Computed properties of BaMnBi2O8 (C2/m)

This crystal was derived from BaMnAs2O8 (C2/m) by replacing As by Bi.

Method
We optimised the atoms and lattice with plane-wave HSE06 in VASP, keeping the symmetry. For comparison we relaxed it with r2SCAN (VASP) and the machine-learned potential MACE-MPA-0.

Computing times, on virtual CPUs of a shared Intel Xeon server
Method | k-points | One run
HSE06 (VASP) | 3×3×2 | not given
r2SCAN (VASP) | 6×6×4 | not given
MGGAC (VASP) | 6×6×4 | not given
PBE0 (VASP) | 3×3×2 | not given
MACE-MPA-0 | n/a | under 1 s on 1 CPU
PBEsol+DMFT (w2dynamics) | 8×8×4 | 19 min on 8 CPUs
One run is the wall time to compute the 12-atom cell from scratch, at fixed geometry with those k-points, plus any analysis of its bands, orbitals and charges, which differs between methods. Semilocal runs correct the energies, forces and stresses of HSE06 (VASP) and PBE0 (VASP) for a coarse k-mesh, and a single run's time leaves them out. DMFT's k-points and times are for primitive cells, which can have fewer atoms, and one run covers its bands and all the iterations of its loop.

A machine-learned potential finds that this structure, once disturbed, distorts and gains at least 31 meV per atom. Spin-orbit coupling is left out of the properties listed below, though the crystal holds Bi. The formation energy's elemental references include antiferromagnetic fcc Mn. The HSE06 k-mesh is coarse, which can put its gap about 0.05 eV off. The spins were started parallel, and another order may lie lower.

Structure
data_BaMnBi2O8
_symmetry_space_group_name_H-M 'C2/m'
_symmetry_Int_Tables_number 12
_cell_length_a 8.62
_cell_length_b 5.61
_cell_length_c 7.842
_cell_angle_alpha 90
_cell_angle_beta 92.38
_cell_angle_gamma 90
loop_
_atom_site_label
_atom_site_fract_x
_atom_site_fract_y
_atom_site_fract_z
O1 0.2153 0 0.473
O2 0.6942 0 0.0805
O3 0.0142 0.2303 0.6748
Mn1 0 0 0.5
Bi1 0.6423 0 0.3199
Ba1 0 0 0

Properties
Method | Band gap (eV) | Formation energy (eV/atom) | Spin moment per atom (μB) | Volume per atom (Å³)
HSE06 | 2.42 | −1.228 | 0.25 | 15.79
r2SCAN | 0.83 | −1.453 | 0.25 | 15.56
MACE-MPA-0 | n/a | n/a | n/a | 17.09

In HSE06 the valence edge is mainly O p; the conduction edge is mainly O p and Bi s. Local-orbital vdW-DF-cx in the program SIESTA disagrees on the band gap, giving 0.00 eV. PBEsol in the program VASP disagrees on the band gap, giving 0.00 eV. Dynamical mean-field theory (PBEsol+DMFT in w2dynamics; U = 6.8 eV and J = 0.76 eV on Mn d; a static U of 8 eV on O p) describes the paramagnet at 600 K. Such results depend on U and J, and a gap is typically 0.6 eV off. The paramagnet is an insulator, whose states are 55% Mn d just below the gap and 37% just above. It has a gap of about 1.9 eV and unscreened d moments of up to 2.9 μB.

Stability
At 0 K, MACE-MPA-0 finds it unstable against strain.